Computed properties of Cu3MoAs2 (P-4m2)

Cu3MoAs2 was built from Cr2As (P4/nmm) by replacing 75% of the Cr by Cu in an ordered pattern, then replacing Cr by Mo.

The geometry is from r2SCAN (our DFT code, 500 eV cutoff) under symmetry constraints. Values from the hybrid HSE06 (our DFT code), PBEsol (our DFT code) and the machine-learned potential PET-OMat-S follow a separate relaxation.

Computing times, on virtual CPUs of a shared AMD EPYC server
Method | k-points | One run
r2SCAN (our DFT code) | 9×9×6 | 62 s on 1 CPU
PBEsol (our DFT code) | 9×9×6 | 42 s on 1 CPU
r2SCAN+SOC (VASP) | 9×9×6 | not given
MS-B86bl (VASP) | 9×9×6 | not given
r2SCAN+rVV10 (our DFT code) | 9×9×6 | 94 s on 1 CPU
HSE06 (our DFT code) | 7×7×5 | 57 s on 4 CPUs
PET-OMat-S | n/a | under 1 s on 1 CPU
PBEsol+DMFT (w2dynamics) | 12×12×8 | not given
One run is the wall time to compute the 6-atom cell from scratch, at fixed geometry with those k-points, plus any analysis of its bands, orbitals and charges, which differs between methods. DMFT's k-points and times are for primitive cells, which can have fewer atoms, and one run covers its bands and all the iterations of its loop.

HSE06 tends to make a metal's bands too wide and its moments too large, so a GGA is often nearer to measurement. The density of states is a broadened average over interpolated bands, and can be 20% or more from the value at the Fermi level itself.

Property | r2SCAN | HSE06 | PBEsol | PET-OMat-S
Formation energy (eV/atom) | 0.006 | −0.034 | 0.004 | 0.040
Volume per atom (Å³) | 14.64 | 14.76 | 14.33 | 14.95
Bulk modulus (GPa) | n/a | 129 | 145 | 125
Density of states at E_F (states/eV per atom) | 0.30 | 0.20 | 0.33 | n/a
Shear modulus (GPa) | n/a | 39 | 35 | 37
Debye temperature from elasticity (K) | n/a | 300 | 284 | 291
Highest phonon at Γ (cm⁻¹) | 261 | 266 | 263 | 243

It has no band gap in r2SCAN. It has none in HSE06 either. Dynamical mean-field theory (PBEsol+DMFT in w2dynamics; U = 3.2 eV and J = 0.53 eV on Mo d; a static U of 2 eV on As p) describes the paramagnet at 600 K. Such results depend on U and J, and some true Mott insulators stay metals. The paramagnet is a Fermi liquid. It has a mass enhancement of 1.1 and no large unscreened d moment.

At 0 K, r2SCAN finds no imaginary vibration at the zone centre, though PET-OMat-S finds a vibration that is very soft or unstable.

data_Cu3MoAs2
_symmetry_space_group_name_H-M 'P-4m2'
_symmetry_Int_Tables_number 115
_cell_length_a 3.801
_cell_length_b 3.801
_cell_length_c 6.082
_cell_angle_alpha 90
_cell_angle_beta 90
_cell_angle_gamma 90
loop_
_atom_site_label
_atom_site_fract_x
_atom_site_fract_y
_atom_site_fract_z
Cu1 0 0 0
Mo1 0.5 0.5 0
Cu2 0 0.5 0.3206
As1 0.5 0 0.2839